Relaxed structures: Zn2GeO4

Films of Zn2GeO4 with (110) faces were cut to different thicknesses. Each has the bulk's composition, and bare surfaces. Indices refer to the conventional cell of the ordered crystal (I-42d). The in-plane lattice was held at the bulk's, and all atoms relaxed.

The (110) surface of Zn2GeO4 (I-42d), 5.0 Å film, relaxed in PBEsol (Quantum ESPRESSO):
14
Lattice="6.0312 -0.0003 0 -2.3896 5.5377 0 0 0 17.7796" pbc="T T F"
O -0.508 1.397 6.574
O 3.89 3.745 6.574
Zn 3.511 5.339 7.36
Ge 4.706 2.571 7.504
O 3.486 1.852 8.71
Zn 1.691 2.571 8.734
O -0.104 3.29 8.71
Zn 0.496 5.34 9.046
O 1.09 0.522 9.07
O 2.291 4.62 9.07
Ge 3.512 5.34 10.276
Zn 4.706 2.571 10.419
O 5.085 0.976 11.206
O -1.703 4.166 11.205

The (110) surface of Zn2GeO4 (I-42d), 7.6 Å film, relaxed in PBEsol (Quantum ESPRESSO):
21
Lattice="6.0312 -0.0003 0 -2.3896 5.5377 0 0 0 20.3027" pbc="T T F"
O 4.34 3.807 6.461
O -0.008 1.474 6.878
Zn 3.468 5.189 7.293
Ge -1.128 2.648 7.603
Zn 1.586 1.935 8.291
O 3.473 2.201 8.616
O 0.068 3.036 8.908
O 2.296 5.1 8.975
O 1.331 0.118 9.096
Zn 0.545 4.723 9.776
Ge 3.566 5.422 10.151
Zn 4.12 2.371 10.527
O -0.419 1.269 11.206
O 3.773 4.129 11.327
O 2.761 1.265 11.395
O 0.645 4.061 11.687
Zn 1.149 2.223 12.011
Ge 2.878 0.014 12.7
Zn 3.391 5.24 13.01
O 1.357 0.577 13.425
O 1.776 5.493 13.842

The (110) surface of Zn2GeO4 (I-42d), 10.1 Å film, relaxed in PBEsol (Quantum ESPRESSO):
28
Lattice="6.0312 -0.0003 0 -2.3896 5.5377 0 0 0 22.8259" pbc="T T F"
O 5.056 1.328 6.471
O 4.262 4.022 6.505
Zn 3.176 5.285 7.193
Ge 4.768 2.695 7.456
Zn 1.743 1.988 8.54
O 0.218 3.052 8.453
O 3.545 2.399 8.781
O 2.328 5.176 9.037
O 1.379 0.199 9.173
Zn 0.543 4.632 9.549
Ge 3.587 5.499 10.211
Zn 4.025 2.387 10.658
O -0.395 1.423 11.15
O 3.946 4.212 11.364
O 0.93 4.213 11.462
O 2.621 1.423 11.676
Zn 1.009 2.387 12.168
Ge 0.571 5.499 12.615
Zn 3.559 4.632 13.277
O 4.394 0.199 13.653
O -0.687 5.176 13.789
O 0.529 2.399 14.045
Zn 4.759 1.988 14.286
O 3.234 3.052 14.373
Ge 1.752 2.695 15.37
Zn 0.161 5.285 15.633
O 1.246 4.022 16.321
O 2.04 1.329 16.355

The (110) surface of Zn2GeO4 (I-42d), 12.6 Å film, relaxed in PBEsol (Quantum ESPRESSO):
35
Lattice="6.0312 -0.0003 0 -2.3896 5.5377 0 0 0 25.349" pbc="T T F"
O 4.298 3.726 6.466
O 0.007 1.415 6.858
Zn 3.513 5.143 7.321
Ge -1.094 2.596 7.597
Zn 1.627 1.933 8.238
O 3.522 2.108 8.633
O 0.16 3.084 8.789
O 2.429 5.047 9.009
O 1.402 0.183 9.155
Zn 0.617 4.741 9.652
Ge 3.64 5.467 10.223
Zn 3.947 2.32 10.559
O -0.473 1.344 11.162
O 4 4.134 11.32
O 0.975 4.254 11.542
O 2.567 1.411 11.654
Zn 0.906 2.377 12.123
Ge 3.039 0.036 12.675
Zn 3.644 4.542 13.226
O 4.489 0.148 13.695
O -0.691 5.349 13.807
O 0.39 2.542 14.029
O 3.242 2.866 14.187
Zn 4.777 1.774 14.79
Ge 1.757 2.739 15.126
Zn -0.102 5.213 15.697
O 1.433 4.128 16.194
O 1.851 1.461 16.341
O -1.442 4.137 16.56
O 4.751 1.3 16.716
Zn 2.951 5.028 17.111
Ge 4.638 2.793 17.752
Zn 1.51 2.495 18.028
O 3.118 3.336 18.491
O -0.103 2.654 18.883
